Relaxed structures: SnGeSi4

Hydrostatic pressure was applied to SnGeSi4. The atoms and the lattice relaxed at each pressure.

SnGeSi4 (P3m1), relaxed in LDA (GPAW):
{"group": "P3m1", "cell": {"a": 3.97, "c": 9.763}, "sites": [["Ge", "1b", "1/3", "2/3", 0.9247], ["Si", "1a", 0, 0, 0.2438], ["Si", "1a", 0, 0, 0.4823], ["Si", "1b", "1/3", "2/3", 0.1703], ["Si", "1c", "2/3", "1/3", 0.8457], ["Sn", "1c", "2/3", "1/3", 0.5832]]}

SnGeSi4 (P3m1), relaxed in LAK (VASP):
{"group": "P3m1", "cell": {"a": 4.042, "c": 9.952}, "sites": [["Ge", "1b", "1/3", "2/3", 0.9252], ["Si", "1a", 0, 0, 0.2446], ["Si", "1a", 0, 0, 0.481], ["Si", "1b", "1/3", "2/3", 0.1705], ["Si", "1c", "2/3", "1/3", 0.8463], ["Sn", "1c", "2/3", "1/3", 0.5824]]}

SnGeSi4 (P3m1), at 1 GPa, relaxed in r2SCAN (VASP):
{"group": "P3m1", "cell": {"a": 3.985, "c": 9.809}, "sites": [["Ge", "1b", "1/3", "2/3", 0.9251], ["Si", "1a", 0, 0, 0.2437], ["Si", "1a", 0, 0, 0.4817], ["Si", "1b", "1/3", "2/3", 0.17], ["Si", "1c", "2/3", "1/3", 0.8463], ["Sn", "1c", "2/3", "1/3", 0.5832]]}

SnGeSi4 (P3m1), at 1 GPa, relaxed in PBEsol (VASP):
{"group": "P3m1", "cell": {"a": 3.977, "c": 9.789}, "sites": [["Ge", "1b", "1/3", "2/3", 0.925], ["Si", "1a", 0, 0, 0.2434], ["Si", "1a", 0, 0, 0.4817], ["Si", "1b", "1/3", "2/3", 0.1701], ["Si", "1c", "2/3", "1/3", 0.8463], ["Sn", "1c", "2/3", "1/3", 0.5835]]}

SnGeSi4 (P3m1), at 1 GPa, relaxed in LDA (GPAW):
{"group": "P3m1", "cell": {"a": 3.953, "c": 9.726}, "sites": [["Ge", "1b", "1/3", "2/3", 0.9247], ["Si", "1a", 0, 0, 0.2435], ["Si", "1a", 0, 0, 0.4821], ["Si", "1b", "1/3", "2/3", 0.1703], ["Si", "1c", "2/3", "1/3", 0.8458], ["Sn", "1c", "2/3", "1/3", 0.5835]]}

SnGeSi4 (P3m1), at 1 GPa, relaxed in LAK (VASP):
{"group": "P3m1", "cell": {"a": 4.024, "c": 9.912}, "sites": [["Ge", "1b", "1/3", "2/3", 0.9253], ["Si", "1a", 0, 0, 0.2443], ["Si", "1a", 0, 0, 0.4808], ["Si", "1b", "1/3", "2/3", 0.1705], ["Si", "1c", "2/3", "1/3", 0.8464], ["Sn", "1c", "2/3", "1/3", 0.5826]]}

SnGeSi4 (P3m1), at 2 GPa, relaxed in r2SCAN (VASP):
{"group": "P3m1", "cell": {"a": 3.969, "c": 9.773}, "sites": [["Ge", "1b", "1/3", "2/3", 0.925], ["Si", "1a", 0, 0, 0.2435], ["Si", "1a", 0, 0, 0.4815], ["Si", "1b", "1/3", "2/3", 0.17], ["Si", "1c", "2/3", "1/3", 0.8464], ["Sn", "1c", "2/3", "1/3", 0.5835]]}

SnGeSi4 (P3m1), at 2 GPa, relaxed in PBEsol (VASP):
{"group": "P3m1", "cell": {"a": 3.961, "c": 9.752}, "sites": [["Ge", "1b", "1/3", "2/3", 0.9249], ["Si", "1a", 0, 0, 0.2432], ["Si", "1a", 0, 0, 0.4815], ["Si", "1b", "1/3", "2/3", 0.1701], ["Si", "1c", "2/3", "1/3", 0.8465], ["Sn", "1c", "2/3", "1/3", 0.5838]]}

SnGeSi4 (P3m1), at 2 GPa, relaxed in LDA (GPAW):
{"group": "P3m1", "cell": {"a": 3.938, "c": 9.691}, "sites": [["Ge", "1b", "1/3", "2/3", 0.9248], ["Si", "1a", 0, 0, 0.2433], ["Si", "1a", 0, 0, 0.4819], ["Si", "1b", "1/3", "2/3", 0.1703], ["Si", "1c", "2/3", "1/3", 0.8459], ["Sn", "1c", "2/3", "1/3", 0.5838]]}

SnGeSi4 (P3m1), at 2 GPa, relaxed in LAK (VASP):
{"group": "P3m1", "cell": {"a": 4.008, "c": 9.874}, "sites": [["Ge", "1b", "1/3", "2/3", 0.9255], ["Si", "1a", 0, 0, 0.2441], ["Si", "1a", 0, 0, 0.4806], ["Si", "1b", "1/3", "2/3", 0.1705], ["Si", "1c", "2/3", "1/3", 0.8466], ["Sn", "1c", "2/3", "1/3", 0.5828]]}

SnGeSi4 (P3m1), at 4 GPa, relaxed in r2SCAN (VASP):
{"group": "P3m1", "cell": {"a": 3.94, "c": 9.706}, "sites": [["Ge", "1b", "1/3", "2/3", 0.9251], ["Si", "1a", 0, 0, 0.2432], ["Si", "1a", 0, 0, 0.4812], ["Si", "1b", "1/3", "2/3", 0.17], ["Si", "1c", "2/3", "1/3", 0.8466], ["Sn", "1c", "2/3", "1/3", 0.5839]]}

SnGeSi4 (P3m1), at 4 GPa, relaxed in PBEsol (VASP):
{"group": "P3m1", "cell": {"a": 3.929, "c": 9.686}, "sites": [["Ge", "1b", "1/3", "2/3", 0.925], ["Si", "1a", 0, 0, 0.2426], ["Si", "1a", 0, 0, 0.4809], ["Si", "1b", "1/3", "2/3", 0.1701], ["Si", "1c", "2/3", "1/3", 0.8468], ["Sn", "1c", "2/3", "1/3", 0.5846]]}

SnGeSi4 (P3m1), at 4 GPa, relaxed in LDA (GPAW):
{"group": "P3m1", "cell": {"a": 3.908, "c": 9.627}, "sites": [["Ge", "1b", "1/3", "2/3", 0.9248], ["Si", "1a", 0, 0, 0.2429], ["Si", "1a", 0, 0, 0.4815], ["Si", "1b", "1/3", "2/3", 0.1703], ["Si", "1c", "2/3", "1/3", 0.8462], ["Sn", "1c", "2/3", "1/3", 0.5844]]}

SnGeSi4 (P3m1), at 4 GPa, relaxed in LAK (VASP):
{"group": "P3m1", "cell": {"a": 3.977, "c": 9.803}, "sites": [["Ge", "1b", "1/3", "2/3", 0.9258], ["Si", "1a", 0, 0, 0.2435], ["Si", "1a", 0, 0, 0.4801], ["Si", "1b", "1/3", "2/3", 0.1706], ["Si", "1c", "2/3", "1/3", 0.8468], ["Sn", "1c", "2/3", "1/3", 0.5832]]}
